Relaxed structures: Ni2Cu3

Films of Ni2Cu3 with (001) faces were cut to different thicknesses. Each has the bulk's composition, and bare surfaces. Indices refer to the conventional cell of the ordered crystal (C2/m). On the cubic axes of the simpler crystal in which Ni and Cu aren't told apart, (001) is of the type {210}. The in-plane lattice was held at the bulk's, and all atoms relaxed.

Ni2Cu3 (C2/m), relaxed in r2SCAN (VASP):
{"group": "C2/m", "cell": {"a": 7.849, "b": 3.544, "c": 5.558, "beta": 134.65}, "sites": [["Cu", "2c", 0, 0, 0.5], ["Cu", "4i", 0.0984, 0.5, 0.2985], ["Ni", "4i", 0.1981, 0, 0.0962]]}

Ni2Cu3 (C2/m), relaxed in PBEsol (Quantum ESPRESSO):
{"group": "C2/m", "cell": {"a": 7.813, "b": 3.523, "c": 5.533, "beta": 134.7}, "sites": [["Cu", "2c", 0, 0, 0.5], ["Cu", "4i", 0.0985, 0.5, 0.2985], ["Ni", "4i", 0.1983, 0, 0.0964]]}

Ni2Cu3 (C2/m), relaxed in LDA (CP2K):
{"group": "C2/m", "cell": {"a": 7.742, "b": 3.5, "c": 5.486, "beta": 134.42}, "sites": [["Cu", "2c", 0, 0, 0.5], ["Cu", "4i", 0.0986, 0.5, 0.2986], ["Ni", "4i", 0.1975, 0, 0.0946]]}

The (001) surface of Ni2Cu3 (C2/m), 3.9 Å film, relaxed in r2SCAN (VASP):
5
Lattice="3.5435 0 0 -1.7718 3.9244 0 0 0 16.182" pbc="T T F"
Ni 1.772 2.734 6.664
Cu 1.772 0.371 7.243
Cu 0 1.954 8.091
Cu 1.772 3.536 8.939
Ni 1.772 1.173 9.518

The (001) surface of Ni2Cu3 (C2/m), 3.9 Å film, relaxed in PBEsol (Quantum ESPRESSO):
5
Lattice="3.5235 0 0 -1.7617 3.9063 0 0 0 16.182" pbc="T T F"
Ni 1.762 2.724 6.661
Cu 1.762 0.372 7.252
Cu 0 1.944 8.091
Cu 1.762 3.517 8.93
Ni 1.762 1.165 9.521

The (001) surface of Ni2Cu3 (C2/m), 3.9 Å film, relaxed in LDA (CP2K):
5
Lattice="3.4998 0 0 -1.7499 3.8711 0 0 0 16.182" pbc="T T F"
Ni 1.75 2.704 6.691
Cu 1.75 0.368 7.243
Cu 0 1.927 8.091
Cu 1.75 3.485 8.939
Ni 1.75 1.15 9.491

The (001) surface of Ni2Cu3 (C2/m), 7.9 Å film, relaxed in r2SCAN (VASP):
10
Lattice="3.5435 0 0 -1.7718 3.9244 0 0 0 20.1235" pbc="T T F"
Ni 1.772 2.772 6.637
Cu 1.772 0.401 7.244
Cu 0 1.938 8.054
Cu 1.772 3.527 8.889
Ni 1.772 1.171 9.68
Ni 0 2.719 10.443
Cu 0 0.363 11.234
Cu 1.772 1.952 12.07
Cu 0 3.489 12.879
Ni 0 1.118 13.487

The (001) surface of Ni2Cu3 (C2/m), 7.9 Å film, relaxed in PBEsol (Quantum ESPRESSO):
10
Lattice="3.5235 0 0 -1.7617 3.9063 0 0 0 20.1235" pbc="T T F"
Ni 1.762 2.757 6.644
Cu 1.762 0.398 7.256
Cu 0 1.928 8.063
Cu 1.762 3.51 8.893
Ni 1.762 1.164 9.683
Ni 0 2.707 10.441
Cu 0 0.361 11.231
Cu 1.762 1.944 12.061
Cu 0 3.474 12.868
Ni 0 1.115 13.48

The (001) surface of Ni2Cu3 (C2/m), 7.9 Å film, relaxed in LDA (CP2K):
10
Lattice="3.4998 0 0 -1.7499 3.8711 0 0 0 20.1235" pbc="T T F"
Ni 1.75 2.738 6.684
Cu 1.75 0.399 7.268
Cu 0 1.912 8.076
Cu 1.75 3.484 8.904
Ni 1.75 1.158 9.691
Ni 0 2.679 10.432
Cu 0 0.352 11.22
Cu 1.75 1.925 12.048
Cu 0 3.438 12.855
Ni 0 1.099 13.439

The (001) surface of Ni2Cu3 (C2/m), 11.8 Å film, relaxed in r2SCAN (VASP):
15
Lattice="3.5435 0 0 -1.7718 3.9244 0 0 0 24.065" pbc="T T F"
Ni 1.772 2.764 6.637
Cu 1.772 0.395 7.247
Cu 0 1.934 8.051
Cu 1.772 3.528 8.886
Ni 1.772 1.174 9.677
Ni 0 2.729 10.435
Cu 0 0.378 11.236
Cu 1.772 1.936 12.033
Cu 0 3.494 12.829
Ni 0 1.143 13.63
Ni 1.772 2.699 14.388
Cu 1.772 0.344 15.179
Cu 0 1.938 16.014
Cu 1.772 3.477 16.818
Ni 1.772 1.109 17.428

The (001) surface of Ni2Cu3 (C2/m), 11.8 Å film, relaxed in PBEsol (Quantum ESPRESSO):
15
Lattice="3.5235 0 0 -1.7617 3.9063 0 0 0 24.065" pbc="T T F"
Ni 1.762 2.759 6.642
Cu 1.762 0.402 7.257
Cu 0 1.933 8.058
Cu 1.762 3.518 8.89
Ni 1.762 1.173 9.68
Ni 0 2.72 10.437
Cu 0 0.378 11.237
Cu 1.762 1.927 12.033
Cu 0 3.476 12.828
Ni 0 1.135 13.628
Ni 1.762 2.682 14.385
Cu 1.762 0.336 15.175
Cu 0 1.921 16.007
Cu 1.762 3.453 16.808
Ni 1.762 1.096 17.423

The (001) surface of Ni2Cu3 (C2/m), 11.8 Å film, relaxed in LDA (CP2K):
15
Lattice="3.4998 0 0 -1.7499 3.8711 0 0 0 24.065" pbc="T T F"
Ni 1.75 2.744 6.697
Cu 1.75 0.406 7.282
Cu 0 1.921 8.086
Cu 1.75 3.495 8.918
Ni 1.75 1.168 9.703
Ni 0 2.696 10.442
Cu 0 0.376 11.245
Cu 1.75 1.91 12.033
Cu 0 3.444 12.82
Ni 0 1.124 13.623
Ni 1.75 2.651 14.362
Cu 1.75 0.324 15.147
Cu 0 1.899 15.979
Cu 1.75 3.413 16.783
Ni 1.75 1.075 17.368
